Relaxed structures: AgGaS2

In AgGaS2, every Ag atom was replaced by Li, Cu or Au. Each began in the structure of AgGaS2, and the atoms and the lattice relaxed within its symmetry.

AgGaS2 (I-42d), relaxed in PBEsol+SOC (our DFT code):
{"group": "I-42d", "cell": {"a": 5.649, "c": 10.5}, "sites": [["Ag", "4a", 0, 0, 0], ["Ga", "4b", 0, 0, 0.5], ["S", "8d", 0.2184, 0.25, 0.625]]}

AgGaS2 (I-42d), relaxed in BEEF-vdW (VASP):
{"group": "I-42d", "cell": {"a": 5.86, "c": 10.541}, "sites": [["Ag", "4a", 0, 0, 0], ["Ga", "4b", 0, 0, 0.5], ["S", "8d", 0.2085, 0.25, 0.625]]}

AgGaS2 (I-42d), relaxed in rSCAN (GPAW):
{"group": "I-42d", "cell": {"a": 5.759, "c": 10.439}, "sites": [["Ag", "4a", 0, 0, 0], ["Ga", "4b", 0, 0, 0.5], ["S", "8d", 0.2125, 0.25, 0.625]]}

AgGaS2 (I-42d), relaxed in optB88-vdW (CP2K):
{"group": "I-42d", "cell": {"a": 5.818, "c": 10.54}, "sites": [["Ag", "4a", 0, 0, 0], ["Ga", "4b", 0, 0, 0.5], ["S", "8d", 0.2133, 0.25, 0.625]]}

LiGaS2 (I-42d), relaxed in BEEF-vdW (VASP):
{"group": "I-42d", "cell": {"a": 5.585, "c": 10.467}, "sites": [["Ga", "4b", 0, 0, 0.5], ["Li", "4a", 0, 0, 0], ["S", "8d", 0.2328, 0.25, 0.625]]}

LiGaS2 (I-42d), relaxed in rSCAN (GPAW):
{"group": "I-42d", "cell": {"a": 5.588, "c": 10.309}, "sites": [["Ga", "4b", 0, 0, 0.5], ["Li", "4a", 0, 0, 0], ["S", "8d", 0.2293, 0.25, 0.625]]}

LiGaS2 (I-42d), relaxed in optB88-vdW (CP2K):
{"group": "I-42d", "cell": {"a": 5.582, "c": 10.45}, "sites": [["Ga", "4b", 0, 0, 0.5], ["Li", "4a", 0, 0, 0], ["S", "8d", 0.2347, 0.25, 0.625]]}

CuGaS2 (I-42d), relaxed in rSCAN (GPAW):
{"group": "I-42d", "cell": {"a": 5.331, "c": 10.543}, "sites": [["Cu", "4a", 0, 0, 0], ["Ga", "4b", 0, 0, 0.5], ["S", "8d", 0.2488, 0.25, 0.125]]}

CuGaS2 (I-42d), relaxed in optB88-vdW (CP2K):
{"group": "I-42d", "cell": {"a": 5.392, "c": 10.681}, "sites": [["Cu", "4a", 0, 0, 0], ["Ga", "4b", 0, 0, 0.5], ["S", "8d", 0.2481, 0.25, 0.125]]}

AuGaS2 (I-42d), unstable to distortion according to a learned potential, relaxed in PBEsol+SOC (our DFT code):
{"group": "I-42d", "cell": {"a": 5.562, "c": 10.683}, "sites": [["Au", "4a", 0, 0, 0], ["Ga", "4b", 0, 0, 0.5], ["S", "8d", 0.2261, 0.25, 0.625]]}

AuGaS2 (I-42d), unstable to distortion according to a learned potential, relaxed in BEEF-vdW (VASP):
{"group": "I-42d", "cell": {"a": 5.768, "c": 10.731}, "sites": [["Au", "4a", 0, 0, 0], ["Ga", "4b", 0, 0, 0.5], ["S", "8d", 0.2156, 0.25, 0.625]]}

AuGaS2 (I-42d), unstable to distortion according to a learned potential, relaxed in rSCAN (GPAW):
{"group": "I-42d", "cell": {"a": 5.674, "c": 10.629}, "sites": [["Au", "4a", 0, 0, 0], ["Ga", "4b", 0, 0, 0.5], ["S", "8d", 0.2181, 0.25, 0.625]]}

AuGaS2 (I-42d), unstable to distortion according to a learned potential, relaxed in optB88-vdW (CP2K):
{"group": "I-42d", "cell": {"a": 5.711, "c": 10.774}, "sites": [["Au", "4a", 0, 0, 0], ["Ga", "4b", 0, 0, 0.5], ["S", "8d", 0.2217, 0.25, 0.625]]}

AuGaS2 (I-42d), held on the lattice of AgGaS2, relaxed in BEEF-vdW (VASP):
{"group": "I-42d", "cell": {"a": 5.86, "c": 10.541}, "sites": [["Au", "4a", 0, 0, 0], ["Ga", "4b", 0, 0, 0.5], ["S", "8d", 0.2145, 0.25, 0.625]]}

AuGaS2 (I-42d), held on the lattice of AgGaS2, relaxed in rSCAN (GPAW):
{"group": "I-42d", "cell": {"a": 5.759, "c": 10.436}, "sites": [["Au", "4a", 0, 0, 0], ["Ga", "4b", 0, 0, 0.5], ["S", "8d", 0.2172, 0.25, 0.625]]}

AuGaS2 (I-42d), held on the lattice of AgGaS2, relaxed in optB88-vdW (CP2K):
{"group": "I-42d", "cell": {"a": 5.818, "c": 10.541}, "sites": [["Au", "4a", 0, 0, 0], ["Ga", "4b", 0, 0, 0.5], ["S", "8d", 0.2209, 0.25, 0.625]]}
